Tetragonal MoAg7 from first principles

This crystal was built from CoCu7 (Fm-3m) by replacing Cu by Ag, then replacing Co by Mo.

How was it computed?
Structure relaxed by PBEsol in our DFT code. Relaxed separately: the hybrid HISS (our DFT code) and the machine-learned potential MACE-MPA-0.

Computing times, on virtual CPUs of a shared AMD EPYC server
Method | k-points | One run
PBEsol (our DFT code) | 6×6×4 | 74 s on 2 CPUs
r2SCAN (our DFT code) | 6×6×4 | 79 s on 2 CPUs
HISS (our DFT code) | 6×6×4 | 83 s on 16 CPUs
MACE-MPA-0 | n/a | under 1 s on 1 CPU
PBEsol+DMFT (w2dynamics) | 8×8×8 | not given
One run is the wall time to compute the 16-atom cell from scratch, at fixed geometry with those k-points, plus any analysis of its bands, orbitals and charges, which differs between methods. DMFT's k-points and times are for primitive cells, which can have fewer atoms, and one run covers its bands and all the iterations of its loop.

The relaxed crystal lies within 0.1 Å of the higher symmetry Fm-3m. In a test of crystals so near a higher symmetry, about one in twenty had stopped over 1 meV per atom short of its minimum. HISS tends to make a metal's bands too wide and its moments too large, so a GGA is often nearer to measurement. HISS is a doubly range-separated hybrid on PBE, with exact exchange only at middle range. The density of states is a broadened average over interpolated bands, and can be 20% or more from the value at the Fermi level itself. Bulk MoAg7 was computed with one antiparallel order, which can lower its symmetry. At its relaxed geometry under PBEsol, the parallel order ends about 155 meV per magnetic atom lower, so the moment, gap and stability given are not the ground state's.

Where are the atoms?
{"space_group": "I4/mmm (No. 139)", "abc_angstrom": [5.745, 5.745, 8.161], "angles": [90, 90, 90], "sites": [["Mo", "2a", 0, 0, 0], ["Ag", "2b", 0, 0, 0.5], ["Ag", "4c", 0, 0.5, 0], ["Ag", "8f", 0.25, 0.25, 0.25]]}

What does the calculation predict?
Property | PBEsol | HISS | MACE-MPA-0
Formation energy (eV/atom) | 0.378 | n/a | 0.352
Volume per atom (Å³) | 16.83 | 18.29 | 17.85
Bulk modulus (GPa) | 119 | n/a | 89
Density of states within 0.4 eV of E_F (states/eV per atom) | 0.59 | 0.26 | n/a
Shear modulus (GPa) | 36 | n/a | 30
Debye temperature from elasticity (K) | 241 | n/a | 223

It has no band gap in PBEsol. It has none in HISS either. In VASP, PBEsol gives a density of states within 0.4 eV of E_F of 1.04 states/eV per atom. VdW-DF2 in the program VASP disagrees on the density of states within 0.4 eV of E_F, giving 0.96 states/eV per atom. Dynamical mean-field theory (PBEsol+DMFT in w2dynamics; U = 3.2 eV and J = 0.53 eV on Mo d) describes the paramagnet at 600 K. Such results depend on U and J. The paramagnet is a bad metal, in which d electrons of Mo scatter too strongly to form quasiparticles, so it has no mass enhancement. It has unscreened d moments of up to 3.3 μB.

What is known of its stability?
At 0 K, PBEsol finds no imaginary vibration at the zone centre. In PBEsol it is unstable against its elements.